Relaxed structures: HfO2

In HfO2, one Hf atom in 8 was replaced by Cr or Ir. All runs used one cell of 24 atoms, in which the atoms and the lattice relaxed.

Cr substituting for Hf in HfO2 (P42/nmc), 1 in 8, spin-polarized, relaxed in HSE06:
{"group": "F-43m", "cell": {"a": 10.122}, "sites": [["Cr", "4c", 0.25, 0.25, 0.25], ["Hf", "4d", 0.25, 0.25, 0.75], ["Hf", "24f", 0, 0, 0.2469], ["O", "16e", 0.1049, 0.1049, 0.1049], ["O", "16e", 0.1063, 0.1063, 0.6063], ["O", "16e", 0.1373, 0.1373, 0.8627], ["O", "16e", 0.1459, 0.1459, 0.3541]]}

Cr substituting for Hf in HfO2 (P42/nmc), 1 in 8, spin-polarized, relaxed in PBEsol:
{"group": "F-43m", "cell": {"a": 10.094}, "sites": [["Cr", "4b", 0, 0, 0.5], ["Hf", "4a", 0, 0, 0], ["Hf", "24g", 0.0027, 0.25, 0.25], ["O", "16e", 0.1049, 0.1049, 0.6049], ["O", "16e", 0.113, 0.113, 0.113], ["O", "16e", 0.1436, 0.1436, 0.8564], ["O", "16e", 0.1444, 0.1444, 0.3556]]}

Cr substituting for Hf in HfO2 (P42/nmc), 1 in 8, spin-polarized, relaxed in r2SCAN:
{"group": "F-43m", "cell": {"a": 10.127}, "sites": [["Cr", "4c", 0.25, 0.25, 0.25], ["Hf", "4d", 0.25, 0.25, 0.75], ["Hf", "24f", 0, 0, 0.2472], ["O", "16e", 0.1051, 0.1051, 0.1051], ["O", "16e", 0.1061, 0.1061, 0.6061], ["O", "16e", 0.1374, 0.1374, 0.8626], ["O", "16e", 0.1454, 0.1454, 0.3546]]}

Ir substituting for Hf in HfO2 (P42/nmc), 1 in 8, spin-polarized, relaxed in HSE06:
{"group": "Imm2", "cell": {"a": 7.005, "b": 7.305, "c": 10.524}, "sites": [["Hf", "2a", 0, 0, 0.238], ["Hf", "2a", 0, 0, 0.7323], ["Hf", "2b", 0, 0.5, 0.2652], ["Hf", "8e", 0.2486, 0.2518, 0.4969], ["Ir", "2b", 0, 0.5, 0.7814], ["O", "4c", 0.2204, 0.5, 0.6584], ["O", "4c", 0.2287, 0.5, 0.1506], ["O", "4c", 0.2295, 0.5, 0.9029], ["O", "4c", 0.2394, 0.5, 0.4054], ["O", "4d", 0, 0.2051, 0.5842], ["O", "4d", 0, 0.2108, 0.0897], ["O", "4d", 0, 0.2421, 0.838], ["O", "4d", 0, 0.2425, 0.3429]]}

Ir substituting for Hf in HfO2 (P42/nmc), 1 in 8, spin-polarized, relaxed in PBEsol:
{"group": "Imm2", "cell": {"a": 6.966, "b": 7.319, "c": 10.396}, "sites": [["Hf", "2a", 0, 0, 0.2433], ["Hf", "2a", 0, 0, 0.737], ["Hf", "2b", 0, 0.5, 0.2642], ["Hf", "8e", 0.2487, 0.2522, 0.4984], ["Ir", "2b", 0, 0.5, 0.7812], ["O", "4c", 0.2202, 0.5, 0.6569], ["O", "4c", 0.2286, 0.5, 0.1484], ["O", "4c", 0.2393, 0.5, 0.9005], ["O", "4c", 0.2489, 0.5, 0.4036], ["O", "4d", 0, 0.2063, 0.5887], ["O", "4d", 0, 0.2115, 0.0945], ["O", "4d", 0, 0.2446, 0.8418], ["O", "4d", 0, 0.2472, 0.3467]]}

Ir substituting for Hf in HfO2 (P42/nmc), 1 in 8, spin-polarized, relaxed in r2SCAN:
{"group": "Imm2", "cell": {"a": 7.006, "b": 7.309, "c": 10.523}, "sites": [["Hf", "2a", 0, 0, 0.2394], ["Hf", "2a", 0, 0, 0.7329], ["Hf", "2b", 0, 0.5, 0.2642], ["Hf", "8e", 0.2487, 0.2522, 0.4969], ["Ir", "2b", 0, 0.5, 0.7808], ["O", "4c", 0.2213, 0.5, 0.6578], ["O", "4c", 0.2291, 0.5, 0.1505], ["O", "4c", 0.2329, 0.5, 0.9027], ["O", "4c", 0.2406, 0.5, 0.4054], ["O", "4d", 0, 0.2061, 0.5845], ["O", "4d", 0, 0.2115, 0.0899], ["O", "4d", 0, 0.2415, 0.8385], ["O", "4d", 0, 0.2434, 0.3426]]}
